Relaxed structures: BaCu2TiS3Se

In BaCu2TiS3Se, every S atom was replaced by O or Te. Each began in the structure of BaCu2TiS3Se, and the atoms and the lattice relaxed within its symmetry.

BaCu2TiS3Se (P1), relaxed in r2SCAN+D3(BJ)-ATM:
8
Lattice="2.1331 -6.0073 -0.0539 3.3662 -2.2862 4.7731 -3.0309 -2.1938 4.853" pbc="T T T"
Se 1.707 -4.29 2.781
S -1.595 -5.014 4.337
Cu 2.467 -5.642 4.612
Ba -0.854 -8.116 4.766
Cu 0.415 -4.17 4.999
S 2.313 -7.81 5.279
S 1.957 -4.487 6.673
Ti 2.696 -6.586 7.162

BaCu2TiO3Se (P1), relaxed in PBEsol:
8
Lattice="2.03 -4.6515 -0.4113 3.984 -1.1999 4.7189 -2.4782 -1.2193 3.9437" pbc="T T T"
Se 1.573 -2.731 2.344
Cu 3.131 -3.978 3.441
Ba 0.291 -5.884 3.816
Cu 1.612 -2.354 4.655
O 2.63 -5.396 4.804
O 2.686 -2.66 6.248
Ti 3.127 -4.401 6.258
O 2.519 -5.08 7.799

BaCu2TiO3Se (P1), relaxed in r2SCAN+D3(BJ)-ATM:
8
Lattice="2.0416 -4.6128 -0.4149 3.9946 -1.1946 4.7543 -2.5453 -1.2357 4.0189" pbc="T T T"
Se 1.549 -2.731 2.382
Cu 3.135 -3.964 3.474
Ba 0.243 -5.867 3.901
Cu 1.61 -2.319 4.684
O 2.607 -5.351 4.885
O 2.647 -2.659 6.311
Ti 3.108 -4.391 6.351
O 2.469 -5.076 7.877

BaCu2TiTe3Se (P1), relaxed in PBEsol:
8
Lattice="2.1348 -6.5861 -0.0006 3.4985 -2.5034 5.0086 -3.3814 -2.5732 5.1737" pbc="T T T"
Se 1.678 -4.867 3.003
Te -1.833 -5.786 4.7
Cu 2.44 -6.094 4.971
Ba 3.358 -2.622 5.005
Cu 0.405 -4.609 5.105
Te 2.079 -8.588 5.477
Te 1.857 -4.827 7.215
Ti 2.802 -7.262 7.595

BaCu2TiTe3Se (P1), relaxed in r2SCAN+D3(BJ)-ATM:
8
Lattice="2.1688 -6.6552 0.0008 3.5368 -2.5364 5.0685 -3.4018 -2.5904 5.2323" pbc="T T T"
Se 1.682 -4.904 3.045
Te -1.835 -5.83 4.743
Cu 2.453 -6.162 5.008
Ba 3.429 -2.634 5.086
Cu 0.417 -4.671 5.177
Te 2.149 -8.667 5.549
Te 1.887 -4.91 7.282
Ti 2.842 -7.345 7.689
